Relaxed structures: Ta2CrS6

Sheets with different numbers of layers were taken from layered Ta2CrS6, stacked as in the bulk. Each sheet stands free in vacuum, and its atoms and in-plane lattice relaxed.

Ta2CrS6 (C2/m), spin-polarized, relaxed in r2SCAN+D3(BJ):
{"group": "C2/m", "cell": {"a": 15.424, "b": 3.388, "c": 7.127, "beta": 107.62}, "sites": [["Cr", "2a", 0, 0, 0], ["S", "4i", 0.0027, 0.5, 0.7628], ["S", "4i", 0.1627, 0, 0.081], ["S", "4i", 0.1692, 0, 0.5819], ["Ta", "4i", 0.1577, 0.5, 0.3245]]}

A sheet of Ta2CrS6 (C2/m), 1 layer, spin-polarized, relaxed in r2SCAN+D3(BJ):
9
Lattice="8.9622 0.0145 0 -0.6471 3.3293 0 0 0 15.9772" pbc="T T F"
S 3.857 0.75 6.534
S 0.557 1.836 6.534
S 6.44 2.979 6.534
Ta 2.428 2.199 7.924
Cr 0 0 7.989
Ta 5.887 1.144 8.053
S 1.875 0.364 9.443
S 7.758 1.508 9.443
S 4.458 2.594 9.443

A sheet of Ta2CrS6 (C2/m), 1 layer, spin-polarized, relaxed in rVV10:
9
Lattice="8.9951 0.0041 0 -0.6534 3.3615 0 0 0 15.9772" pbc="T T F"
S 3.855 0.749 6.526
S 0.523 1.846 6.502
S 6.468 3.002 6.505
Ta 2.395 2.21 7.915
Cr 0 0 7.989
Ta 5.946 1.156 8.062
S 1.873 0.364 9.473
S 7.819 1.52 9.476
S 4.486 2.616 9.451

A sheet of Ta2CrS6 (C2/m), 2 layers, spin-polarized, relaxed in r2SCAN+D3(BJ):
18
Lattice="8.9488 0.0124 0 -0.6469 3.3283 0 0 0 21.9662" pbc="T T F"
S 3.863 0.751 6.534
S 0.569 1.838 6.538
S 6.441 2.979 6.532
Ta 2.439 2.201 7.933
Cr 0.011 0.002 7.989
Ta 5.885 1.144 8.052
S 1.883 0.366 9.447
S 7.757 1.508 9.441
S 4.462 2.594 9.444
S 0.011 0.002 12.522
S 5.665 1.101 12.526
S 2.59 2.23 12.519
Ta 7.537 1.465 13.914
Ta 2.034 0.395 14.033
Cr 4.462 2.594 13.977
S 3.904 0.759 15.429
S 0.61 1.846 15.432
S 6.334 2.958 15.434

A sheet of Ta2CrS6 (C2/m), 2 layers, spin-polarized, relaxed in rVV10:
18
Lattice="8.9852 0.0013 0 -0.6537 3.3632 0 0 0 21.9662" pbc="T T F"
S 3.871 0.752 6.513
S 0.543 1.851 6.494
S 6.48 3.005 6.49
Ta 2.415 2.214 7.91
Cr 0.019 0.004 7.979
Ta 5.956 1.158 8.047
S 4.5 2.62 9.44
S 1.891 0.368 9.464
S 7.827 1.521 9.463
S 5.646 1.097 12.503
S 2.597 2.25 12.502
S 8.319 3.362 12.527
Ta 7.518 1.461 13.919
Cr 4.469 2.614 13.987
Ta 2.073 0.403 14.056
S 3.945 0.767 15.472
S 0.617 1.865 15.453
S 6.339 2.977 15.476
